Relaxed structures: LaCo2SiP

One point defect at a time was put into LaCo2SiP: Si vacancy; P vacancy; O interstitial. The perfect cell has 25 atoms. Its lattice was held, and the atoms relaxed.

LaCo2SiP (I4mm), spin-polarized, relaxed in r2SCAN:
{"group": "I4mm", "cell": {"a": 3.99, "c": 9.918}, "sites": [["Co", "4b", 0, 0.5, 0.2446], ["La", "2a", 0, 0, 0.9999], ["P", "2a", 0, 0, 0.6404], ["Si", "2a", 0, 0, 0.355]]}

A neutral Si vacancy in LaCo2SiP (I4mm), 25-atom cell, spin-polarized, relaxed in r2SCAN:
{"group": "I4", "cell": {"a": 8.922, "c": 9.918}, "sites": [["Co", "4b", 0, 0.5, 0.3557], ["Co", "8c", 0.1022, 0.8011, 0.8508], ["Co", "8c", 0.1079, 0.7821, 0.3663], ["La", "2a", 0, 0, 0.5923], ["La", "8c", 0.0959, 0.2896, 0.1045], ["P", "2a", 0, 0, 0.952], ["P", "8c", 0.1008, 0.3001, 0.4567], ["Si", "8c", 0.095, 0.3, 0.7423]]}

A neutral Si vacancy in LaCo2SiP (I4mm), 25-atom cell, spin-polarized, relaxed in PBEsol:
{"group": "I4", "cell": {"a": 8.785, "c": 9.833}, "sites": [["Co", "4b", 0, 0.5, 0.357], ["Co", "8c", 0.102, 0.7994, 0.8506], ["Co", "8c", 0.1045, 0.7886, 0.364], ["La", "2a", 0, 0, 0.5952], ["La", "8c", 0.0959, 0.2877, 0.1035], ["P", "2a", 0, 0, 0.9536], ["P", "8c", 0.1005, 0.3002, 0.4636], ["Si", "8c", 0.0971, 0.3016, 0.737]]}

A neutral P vacancy in LaCo2SiP (I4mm), 25-atom cell, spin-polarized, relaxed in r2SCAN:
{"group": "I4", "cell": {"a": 8.922, "c": 9.918}, "sites": [["Co", "4b", 0, 0.5, 0.1567], ["Co", "8c", 0.1008, 0.801, 0.1604], ["Co", "8c", 0.1098, 0.7803, 0.6441], ["La", "2a", 0, 0, 0.4091], ["La", "8c", 0.0972, 0.2931, 0.8965], ["P", "8c", 0.0964, 0.2998, 0.262], ["Si", "2a", 0, 0, 0.0516], ["Si", "8c", 0.1001, 0.3013, 0.5468]]}

A neutral P vacancy in LaCo2SiP (I4mm), 25-atom cell, spin-polarized, relaxed in PBEsol:
{"group": "I4", "cell": {"a": 8.785, "c": 9.833}, "sites": [["Co", "4b", 0, 0.5, 0.1561], ["Co", "8c", 0.0993, 0.7987, 0.1601], ["Co", "8c", 0.1077, 0.7853, 0.6461], ["La", "2a", 0, 0, 0.4067], ["La", "8c", 0.0974, 0.2912, 0.8971], ["P", "8c", 0.0993, 0.3007, 0.2688], ["Si", "2a", 0, 0, 0.0477], ["Si", "8c", 0.0992, 0.3012, 0.5396]]}

A neutral O interstitial in LaCo2SiP (I4mm), 25-atom cell, spin-polarized, relaxed in r2SCAN:
26
Lattice="-5.9849 1.995 4.9588 1.995 5.9849 -4.9588 -1.995 -5.9849 -4.9588" pbc="T T T"
Co 0 1.995 -7.742
Co -1.979 0.008 -7.49
Si 0.006 0.053 -6.403
O 0 1.995 -5.795
La -1.986 -1.925 -4.957
La -2.09 1.972 -4.911
P -4.025 -3.991 -3.624
P -3.955 3.991 -3.624
P -3.99 0 -3.476
P 0 4.001 -3.481
Co -3.988 -1.993 -2.496
Co -5.983 -0.012 -2.49
Co -1.997 0.012 -2.49
Co -3.992 1.993 -2.496
Co 0 1.995 -2.46
Co -1.998 3.976 -2.512
Si -1.995 5.985 -1.492
Si -5.986 -1.997 -1.378
Si -2.001 -2.048 -1.445
Si -1.994 1.997 -1.378
La -3.99 0 0.008
La -3.895 4.013 0.048
La -3.999 7.91 0.002
P -5.985 1.984 1.478
Co -6.001 -0.008 2.428
Co -3.986 2.009 2.447

A neutral O interstitial in LaCo2SiP (I4mm), 25-atom cell, spin-polarized, relaxed in PBEsol:
26
Lattice="-5.8931 1.9644 4.9164 1.9644 5.8931 -4.9164 -1.9644 -5.8931 -4.9164" pbc="T T T"
Co 0 1.964 -7.659
Co -1.948 0.007 -7.425
Si 0.007 0.041 -6.28
O 0 1.964 -5.741
La -1.958 -1.902 -4.908
La -2.075 1.939 -4.856
P -3.95 -3.935 -3.635
P -3.907 3.935 -3.635
P -3.929 0 -3.48
P -0.007 3.945 -3.516
Co -3.93 -1.969 -2.477
Co -5.899 -0.001 -2.475
Co -1.959 0.001 -2.475
Co -3.927 1.969 -2.477
Co 0 1.964 -2.464
Co -1.981 3.915 -2.5
Si -1.972 -2.006 -1.364
Si -1.964 5.893 -1.437
Si -5.899 -1.962 -1.33
Si -1.959 1.962 -1.33
La -3.929 0 0.006
La -3.935 7.795 0.008
La -3.818 3.954 0.061
P -5.886 1.949 1.4
Co -5.909 -0.007 2.408
Co -3.912 1.978 2.416
